Crystal record: Hg2Sn2S2TeSe (Pmm2)

Hg2Sn2S2TeSe was built from PbSnSTe (Pmm2; itself made from PbS by substitution) by making a 2 + 2 superlattice of Te and Se (001) planes (on the ordered crystal's own axes), then replacing Pb by Hg.

How was it computed?
VASP relaxed the cell in PBE, with PBE PAW potentials (S, Se, Sn_d, Te, Hg), a 500 eV cutoff, Gaussian smearing of 0.1 eV. That geometry also served for LAK (VASP). A copy was also relaxed with the machine-learned potential MACE-MPA-0.

Computing times, on virtual CPUs of a shared server
Method | k-points | One run
PBE (VASP) | 7×5×2 | 3.3 min on 8 CPUs
LAK (VASP) | 7×5×2 | 8.4 min on 6 CPUs
HSE06 (VASP) | 4×3×1 | 8.4 min on 8 CPUs
MACE-MPA-0 | n/a | under 1 s on 1 CPU
One run is the wall time to compute the 16-atom cell from scratch, at fixed geometry with those k-points, plus any analysis of its bands, orbitals and charges, which differs between methods.

A machine-learned potential finds that this structure, once disturbed, distorts and gains at least 41 meV per atom. The density of states is a broadened average over interpolated bands, and can be 20% or more from the value at the Fermi level itself. The formation energy's elemental references include the S8 molecule.

Where are the atoms?
Orthorhombic, Pmm2 (No. 25), with a = 4.094 Å, b = 6.119 Å, c = 16.803 Å
S 1b (0, 1/2, 0.0521), 1b (0, 1/2, 0.3038), 1b (0, 1/2, 0.5534), 1b (0, 1/2, 0.8015)
Sn 1d (1/2, 1/2, 0.1979), 1d (1/2, 1/2, 0.4456), 1d (1/2, 1/2, 0.6963), 1d (1/2, 1/2, 0.9485)
Se 1c (1/2, 0, 0.1916), 1c (1/2, 0, 0.4327)
Te 1c (1/2, 0, 0.6816), 1c (1/2, 0, 0.9408)
Hg 1a (0, 0, 0.0752), 1a (0, 0, 0.3141), 1a (0, 0, 0.5519), 1a (0, 0, 0.8130)

What does the calculation predict?
Property | PBE | MACE-MPA-0 | LAK
Formation energy (eV/atom) | −0.193 | −0.225 | n/a
Volume per atom (Å³) | 26.31 | 26.93 | n/a
Density of states within 0.4 eV of E_F (states/eV per atom) | 0.34 | n/a | 0.30

It has no band gap in PBE.

What is known of its stability?
At 0 K, MACE-MPA-0 finds it unstable, with imaginary vibration at the zone centre (down to 67i cm⁻¹).